Relaxed structures: MgCu2Zn6

In MgCu2Zn6, a fraction x of the Cu atoms was replaced by Ag. Every composition used one cell of 9 atoms with 2 of these sites, and the atoms and the lattice relaxed.

MgCu2Zn6 (C2/m), relaxed in PBEsol:
{"group": "C2/m", "cell": {"a": 8.073, "b": 3.919, "c": 8.03, "beta": 103.37}, "sites": [["Cu", "4i", 0.1514, 0.5, 0.8752], ["Mg", "2a", 0, 0, 0], ["Zn", "4i", 0.0101, 0, 0.3387], ["Zn", "4i", 0.1647, 0.5, 0.5592], ["Zn", "4i", 0.183, 0.5, 0.2089]]}

MgAg2Zn6 (C2/m), relaxed in PBEsol:
{"group": "C2/m", "cell": {"a": 8.784, "b": 3.926, "c": 8.241, "beta": 107.65}, "sites": [["Ag", "4i", 0.1562, 0.5, 0.877], ["Mg", "2a", 0, 0, 0], ["Zn", "4i", 0.0093, 0, 0.346], ["Zn", "4i", 0.1673, 0.5, 0.5522], ["Zn", "4i", 0.1792, 0.5, 0.2337]]}
